Relaxed structures: FeCo2Ga3

Biaxial strain was applied to FeCo2Ga3 in the (001) plane. Positive strain is tensile. The atoms and the rest of the lattice relaxed, so that the only stress is the imposed one.

FeCo2Ga3 (P4/mmm), +1% biaxial strain in the (001) plane, spin-polarized, relaxed in PBEsol (VASP):
{"group": "P4/mmm", "cell": {"a": 2.872, "c": 8.432}, "sites": [["Co", "2g", 0, 0, 0.3348], ["Fe", "1a", 0, 0, 0], ["Ga", "1d", 0.5, 0.5, 0.5], ["Ga", "2h", 0.5, 0.5, 0.1649]]}

FeCo2Ga3 (P4/mmm), +2% biaxial strain in the (001) plane, spin-polarized, relaxed in PBEsol (VASP):
{"group": "P4/mmm", "cell": {"a": 2.901, "c": 8.354}, "sites": [["Co", "2g", 0, 0, 0.3347], ["Fe", "1a", 0, 0, 0], ["Ga", "1d", 0.5, 0.5, 0.5], ["Ga", "2h", 0.5, 0.5, 0.1647]]}

FeCo2Ga3 (P4/mmm), +3% biaxial strain in the (001) plane, spin-polarized, relaxed in PBEsol (VASP):
{"group": "P4/mmm", "cell": {"a": 2.929, "c": 8.281}, "sites": [["Co", "2g", 0, 0, 0.3346], ["Fe", "1a", 0, 0, 0], ["Ga", "1d", 0.5, 0.5, 0.5], ["Ga", "2h", 0.5, 0.5, 0.1646]]}

FeCo2Ga3 (P4/mmm), +3% biaxial strain in the (001) plane, other dimensions held, spin-polarized, relaxed in PBEsol (VASP):
{"group": "P4/mmm", "cell": {"a": 2.929, "c": 8.517}, "sites": [["Co", "2g", 0, 0, 0.3348], ["Fe", "1a", 0, 0, 0], ["Ga", "1d", 0.5, 0.5, 0.5], ["Ga", "2h", 0.5, 0.5, 0.1647]]}
